Relaxed structures: LuNaSSe

One point defect at a time was put into LuNaSSe: S vacancy; S-on-Se antisite; Na-on-Lu antisite. The perfect cell has 32 atoms. Its lattice was held, and the atoms relaxed.

A neutral S vacancy in LuNaSSe (I41md), 32-atom cell, relaxed in r2SCAN:
31
Lattice="5.5808 5.5808 0 5.5808 -5.5808 0 0 -5.5808 -11.5758" pbc="T T T"
Lu 5.581 -8.497 -11.499
Lu 5.581 -2.665 -11.499
Se 2.79 -2.79 -11.392
Se 8.371 -2.79 -11.392
S 5.581 -8.364 -8.861
S 5.581 -2.798 -8.861
Na 5.581 -5.581 -8.795
Na 5.581 0 -8.738
Lu 2.79 -2.79 -8.604
Lu 8.371 -2.79 -8.604
Se 2.791 -5.581 -8.502
Se 8.371 -5.581 -8.502
S 2.79 -2.79 -5.958
S 8.371 -2.79 -5.958
Na 5.581 -8.37 -5.87
Na 5.581 -2.792 -5.87
Lu 2.787 0 -5.705
Lu 8.374 0 -5.705
Se 5.581 -5.581 -5.615
Se 5.581 0 -5.583
S 2.791 0 -3.059
S 8.371 0 -3.059
Na 2.79 -2.79 -2.976
Na 8.371 -2.79 -2.976
Lu 5.581 -5.581 -2.826
Lu 5.581 0 -2.808
Se 5.581 -2.783 -2.705
Se 5.581 2.783 -2.705
S 5.581 -5.581 -0.178
Na 2.99 0 -0.113
Na 8.171 0 -0.113

A neutral S vacancy in LuNaSSe (I41md), 32-atom cell, relaxed in PBE:
31
Lattice="5.612 5.612 0 5.612 -5.612 0 0 -5.612 -11.7101" pbc="T T T"
Lu 5.612 -8.564 -11.617
Lu 5.612 -2.66 -11.617
Se 2.806 -2.806 -11.499
Se 8.418 -2.806 -11.499
S 5.612 -8.413 -8.973
Na 5.612 -5.612 -8.987
S 5.612 -2.811 -8.973
Na 5.612 0 -8.844
Lu 2.806 -2.806 -8.694
Lu 8.418 -2.806 -8.694
Se 2.811 -5.612 -8.577
Se 8.413 -5.612 -8.577
Na 5.612 -8.415 -5.955
S 2.806 -2.806 -6.037
Na 5.612 -2.809 -5.955
S 8.418 -2.806 -6.037
Lu 2.799 0 -5.765
Lu 8.425 0 -5.765
Se 5.612 -5.612 -5.655
Se 5.612 0 -5.629
S 2.809 0 -3.105
S 8.415 0 -3.105
Na 2.806 -2.806 -3.023
Na 8.418 -2.806 -3.023
Lu 5.612 -5.612 -2.851
Lu 5.612 0 -2.849
Se 5.612 -2.796 -2.708
Se 5.612 2.796 -2.708
S 5.612 -5.612 -0.193
Na 3.054 0 -0.131
Na 8.17 0 -0.131

A neutral S-on-Se antisite in LuNaSSe (I41md), 32-atom cell, relaxed in r2SCAN:
32
Lattice="5.5808 5.5808 0 5.5808 -5.5808 0 0 -5.5808 -11.5758" pbc="T T T"
Lu 5.581 -8.367 -11.503
Lu 5.581 -2.795 -11.503
Se 2.79 -2.79 -11.392
Se 8.371 -2.79 -11.392
S 5.581 -8.371 -8.852
S 5.581 -2.791 -8.852
Na 5.581 0 -8.772
Na 5.581 -5.581 -8.75
Lu 2.79 -2.79 -8.602
Lu 8.371 -2.79 -8.602
Se 2.777 -5.581 -8.491
Se 8.385 -5.581 -8.491
S 2.79 -2.79 -5.955
S 8.371 -2.79 -5.955
Na 5.581 -2.751 -5.862
Na 5.581 2.751 -5.862
Lu 2.843 0 -5.705
Lu 8.319 0 -5.705
Se 5.581 -5.581 -5.616
S 5.581 0 -5.539
S 2.799 0 -3.07
S 8.363 0 -3.07
Na 2.79 -2.79 -2.98
Na 8.371 -2.79 -2.98
Lu 5.581 0 -2.856
Lu 5.581 -5.581 -2.839
Se 5.581 -2.79 -2.72
Se 5.581 2.79 -2.72
S 5.581 -5.581 -0.185
S 5.581 0 -0.187
Na 2.791 0 -0.102
Na 8.37 0 -0.102

A neutral S-on-Se antisite in LuNaSSe (I41md), 32-atom cell, relaxed in PBE:
32
Lattice="5.612 5.612 0 5.612 -5.612 0 0 -5.612 -11.7101" pbc="T T T"
Lu 5.612 -8.411 -11.63
Lu 5.612 -2.813 -11.63
Se 2.806 -2.806 -11.501
Se 8.418 -2.806 -11.501
S 5.612 -8.417 -8.967
S 5.612 -2.807 -8.967
Na 5.612 -5.612 -8.861
Na 5.612 0 -8.912
Lu 2.806 -2.806 -8.695
Lu 8.418 -2.806 -8.695
Se 2.791 -5.612 -8.566
Se 8.433 -5.612 -8.566
S 2.806 -2.806 -6.035
S 8.418 -2.806 -6.035
Na 0 -2.847 -5.941
Na 5.612 -2.765 -5.941
Lu 2.862 0 -5.764
Lu 8.362 0 -5.764
Se 5.612 -5.612 -5.66
S 5.612 0 -5.576
S 2.814 0 -3.118
S 8.41 0 -3.118
Na 2.806 -2.806 -3.03
Na 8.418 -2.806 -3.03
Lu 5.612 -5.612 -2.868
Lu 5.612 0 -2.884
Se 5.612 -2.806 -2.729
Se 5.612 2.806 -2.729
S 5.612 -5.612 -0.202
S 5.612 0 -0.203
Na 2.807 0 -0.122
Na 8.417 0 -0.122

A neutral Na-on-Lu antisite in LuNaSSe (I41md), 32-atom cell, spin-polarized, relaxed in r2SCAN:
32
Lattice="5.5808 5.5808 0 5.5808 -5.5808 0 0 -5.5808 -11.5758" pbc="T T T"
S 5.581 -5.581 -11.56
Lu 5.581 -8.3 -11.496
Lu 5.581 -2.862 -11.496
Se 2.79 -2.79 -11.381
Se 8.371 -2.79 -11.381
Na 5.581 0 -8.851
S 5.581 -8.38 -8.828
S 5.581 -2.781 -8.828
Na 5.581 -5.581 -8.734
Lu 2.79 -2.79 -8.589
Lu 8.371 -2.79 -8.589
Se 2.78 -5.581 -8.506
Se 8.381 -5.581 -8.506
S 2.79 -2.79 -5.952
S 8.371 -2.79 -5.952
Na 5.581 -8.378 -5.81
Na 5.581 -2.784 -5.81
Se 5.581 -5.581 -5.668
Lu 2.794 0 -5.693
Se 5.581 0 -5.732
Lu 8.368 0 -5.693
S 2.664 0 -3.102
S 8.497 0 -3.102
Na 2.79 -2.79 -2.99
Na 8.371 -2.79 -2.99
Lu 5.581 -5.581 -2.82
Na 5.581 0 -2.786
Se 5.581 -2.834 -2.691
Se 5.581 2.834 -2.691
S 5.581 -5.581 -0.156
Na 2.804 0 -0.202
Na 8.357 0 -0.202

A neutral Na-on-Lu antisite in LuNaSSe (I41md), 32-atom cell, spin-polarized, relaxed in PBE:
32
Lattice="5.612 5.612 0 5.612 -5.612 0 0 -5.612 -11.7101" pbc="T T T"
S 5.612 -5.612 -11.701
Lu 5.612 -8.346 -11.617
Lu 5.612 -2.878 -11.617
Se 2.806 -2.806 -11.487
Se 8.418 -2.806 -11.487
S 5.612 -8.429 -8.94
Na 5.612 -5.612 -8.855
S 5.612 -2.795 -8.94
Na 5.612 0 -8.941
Lu 2.806 -2.806 -8.681
Lu 8.418 -2.806 -8.681
Se 2.803 -5.612 -8.59
Se 8.421 -5.612 -8.59
S 2.806 -2.806 -6.037
S 8.418 -2.806 -6.037
Na 5.612 -8.426 -5.878
Na 5.612 -2.798 -5.878
Lu 2.815 0 -5.757
Se 5.612 0 -5.793
Lu 8.409 0 -5.757
Se 5.612 -5.612 -5.721
S 2.667 0 -3.161
S 8.557 0 -3.161
Na 2.806 -2.806 -3.042
Na 8.418 -2.806 -3.042
Lu 5.612 -5.612 -2.842
Na 5.612 0 -2.828
Se 5.612 -2.852 -2.687
Se 5.612 2.852 -2.687
S 5.612 -5.612 -0.164
Na 2.822 0 -0.237
Na 8.402 0 -0.237
